Relaxed structures: HfTi3VN5

One point defect at a time was put into HfTi3VN5: Ti vacancy (site 2 of 3); Ti vacancy (site 3 of 3); H interstitial. The perfect cell has 30 atoms. Its lattice was held, and the atoms relaxed.

HfTi3VN5 (Cm), relaxed in PBEsol:
{"group": "Cm", "cell": {"a": 9.936, "b": 3.013, "c": 7.376, "beta": 119.42}, "sites": [["Hf", "2a", 0.1969, 0, 0.7964], ["N", "2a", 0.0946, 0.5, 0.9014], ["N", "2a", 0.199, 0, 0.298], ["N", "2a", 0.3065, 0.5, 0.698], ["N", "2a", 0.4021, 0, 0.1072], ["N", "2a", 0.4974, 0.5, 0.4938], ["Ti", "2a", 0.0061, 0, 0.0092], ["Ti", "2a", 0.1059, 0.5, 0.3961], ["Ti", "2a", 0.304, 0.5, 0.2146], ["V", "2a", 0.3875, 0, 0.5853]]}

A neutral Ti vacancy (site 2 of 3) in HfTi3VN5 (Cm), 30-atom cell, spin-polarized, relaxed in r2SCAN:
29
Lattice="5.0029 -4.5518 -0.0066 5.0029 4.5518 -0.0066 -3.6471 0 6.4771" pbc="T T T"
N 3.683 -3.051 0.616
N 3.689 0 0.615
N 3.683 3.051 0.616
Hf 2.306 -1.501 1.361
Hf 7.306 0 1.366
Hf 2.306 1.501 1.361
N 0.872 0 1.839
N 5.87 -1.54 1.95
N 5.87 1.54 1.95
V 4.637 -3.123 2.668
V 4.568 0 2.666
V 4.637 3.123 2.668
N 3.236 -1.606 3.254
N -1.812 0 3.304
N 3.236 1.606 3.254
Ti 1.751 -2.951 3.935
Ti 1.751 2.951 3.935
N 5.444 0 4.52
N 0.415 -1.562 4.579
N 0.415 1.562 4.579
Ti 3.976 -1.455 5.06
Ti -0.823 0 5.065
Ti 3.976 1.455 5.06
N 2.72 -3.033 5.786
N 2.72 3.033 5.786
N 2.724 0 5.866
Ti 1.345 -1.475 6.358
Ti 6.32 0 6.391
Ti 1.345 1.475 6.358

A neutral Ti vacancy (site 2 of 3) in HfTi3VN5 (Cm), 30-atom cell, spin-polarized, relaxed in PBEsol:
29
Lattice="4.968 -4.5189 -0.004 4.968 4.5189 -0.004 -3.6183 0 6.4276" pbc="T T T"
N 3.667 -3.013 0.623
N 3.672 0 0.627
N 3.667 3.013 0.623
Hf 7.253 0 1.348
Hf 2.268 -1.487 1.351
Hf 2.268 1.487 1.351
N 5.798 -1.509 1.944
N 0.825 0 1.881
N 5.798 1.509 1.944
V 4.624 -3.086 2.677
V 4.551 0 2.705
V 4.624 3.086 2.677
N 3.232 -1.575 3.225
N 3.232 1.575 3.225
N -1.793 0 3.275
Ti 1.739 -2.943 3.887
Ti 1.739 2.943 3.887
N 0.428 -1.527 4.505
N 5.418 0 4.485
N 0.428 1.527 4.505
Ti -0.827 0 5.022
Ti 3.979 -1.441 5.05
Ti 3.979 1.441 5.05
N 2.707 -3.011 5.742
N 2.707 3.011 5.742
N 2.697 0 5.803
Ti 1.329 -1.47 6.292
Ti 6.267 0 6.32
Ti 1.329 1.47 6.292

A neutral Ti vacancy (site 3 of 3) in HfTi3VN5 (Cm), 30-atom cell, spin-polarized, relaxed in r2SCAN:
29
Lattice="5.0029 -4.5518 -0.0066 5.0029 4.5518 -0.0066 -3.6471 0 6.4771" pbc="T T T"
N 3.674 -3.033 0.607
N 3.674 -0.002 0.607
N 3.718 3.035 0.73
Hf 2.27 -1.517 1.246
Hf 7.291 -0.015 1.273
Hf 2.288 1.532 1.28
N 5.857 -1.517 1.945
N 0.879 0.008 1.968
N 5.882 1.509 1.961
V 4.552 -2.957 2.69
V 4.552 -0.077 2.69
V 4.627 3.035 2.699
N 3.159 -1.517 3.23
N -1.82 0.014 3.276
N 3.183 1.504 3.269
Ti 1.901 -2.951 3.924
Ti 1.901 -0.083 3.924
Ti 1.67 3.035 3.963
N 5.499 0.052 4.52
N 0.496 1.465 4.527
N 0.463 -1.517 4.563
Ti -0.912 0.085 5.085
Ti 4.091 1.432 5.079
N 2.665 -3.102 5.817
N 2.665 0.068 5.817
N 2.698 3.035 5.761
Ti 1.367 -1.517 6.365
Ti 6.263 -0.05 6.385
Ti 1.26 1.567 6.391

A neutral Ti vacancy (site 3 of 3) in HfTi3VN5 (Cm), 30-atom cell, spin-polarized, relaxed in PBEsol:
29
Lattice="4.968 -4.5189 -0.004 4.968 4.5189 -0.004 -3.6183 0 6.4276" pbc="T T T"
N 3.665 -3.012 0.62
N 3.665 0 0.62
N 3.698 3.013 0.733
Hf 2.254 -1.506 1.251
Hf 7.233 -0.011 1.263
Hf 2.265 1.517 1.267
N 5.785 -1.506 1.936
N 0.833 0.007 1.967
N 5.801 1.499 1.963
V 4.545 -2.951 2.719
V 4.545 -0.062 2.719
V 4.633 3.013 2.687
N 3.202 -1.506 3.222
N -1.804 -0.005 3.248
N 3.164 1.511 3.244
Ti 1.883 -2.942 3.875
Ti 1.883 -0.07 3.875
Ti 1.656 3.013 3.906
N 0.466 -1.506 4.51
N 5.438 0.038 4.48
N 0.47 1.468 4.484
Ti 4.06 1.451 5.047
Ti -0.908 0.056 5.051
N 2.688 3.013 5.714
N 2.657 -3.075 5.768
N 2.657 0.062 5.768
Ti 1.349 -1.506 6.305
Ti 6.227 -0.04 6.322
Ti 1.259 1.546 6.326

A neutral H interstitial in HfTi3VN5 (Cm), 30-atom cell, relaxed in r2SCAN:
31
Lattice="5.0029 -4.5518 -0.0066 5.0029 4.5518 -0.0066 -3.6471 0 6.4771" pbc="T T T"
H 1.766 0 0.252
N 3.7 -3.022 0.63
N 3.7 3.022 0.63
N 3.805 0 0.68
Hf 2.29 -1.484 1.3
Hf 7.334 0 1.313
Hf 2.29 1.484 1.3
N 5.882 -1.524 1.933
N 5.882 1.524 1.933
N 0.777 0 2.078
V 4.62 -2.989 2.71
V 4.628 0 2.677
V 4.62 2.989 2.71
N 3.167 -1.502 3.247
N 3.167 1.502 3.247
N -1.83 0 3.289
Ti 1.709 -3.015 3.899
Ti 1.725 0 3.915
Ti 1.709 3.015 3.899
N 0.439 -1.506 4.576
N 5.474 0 4.563
N 0.439 1.506 4.576
Ti 4.099 -1.503 5.045
Ti 4.099 1.503 5.045
Ti -0.95 0 5.076
N 2.699 -2.909 5.709
N 2.699 2.909 5.709
N 2.743 0 5.787
Ti 1.329 -1.517 6.424
Ti -3.604 0 6.419
Ti 1.329 1.517 6.424

A neutral H interstitial in HfTi3VN5 (Cm), 30-atom cell, relaxed in PBEsol:
31
Lattice="4.968 -4.5189 -0.004 4.968 4.5189 -0.004 -3.6183 0 6.4276" pbc="T T T"
H 1.759 0 0.238
N 3.68 -3.004 0.632
N 3.68 3.004 0.632
N 3.776 0 0.681
Hf 2.268 -1.481 1.293
Hf 7.265 0 1.308
Hf 2.268 1.481 1.293
N 5.819 -1.511 1.933
N 5.819 1.511 1.933
N 0.761 0 2.053
V 4.579 -2.972 2.678
V 4.582 0 2.654
V 4.579 2.972 2.678
N 3.156 -1.492 3.232
N 3.156 1.492 3.232
N -1.805 0 3.266
Ti 1.72 -2.998 3.875
Ti 1.734 0 3.884
Ti 1.72 2.998 3.875
N 0.439 -1.498 4.523
N 5.438 0 4.516
N 0.439 1.498 4.523
Ti 4.076 -1.49 5.03
Ti 4.076 1.49 5.03
Ti -0.929 0 5.056
N 2.689 -2.9 5.671
N 2.721 0 5.74
N 2.689 2.9 5.671
Ti 1.329 -1.505 6.373
Ti -3.588 0 6.373
Ti 1.329 1.505 6.373
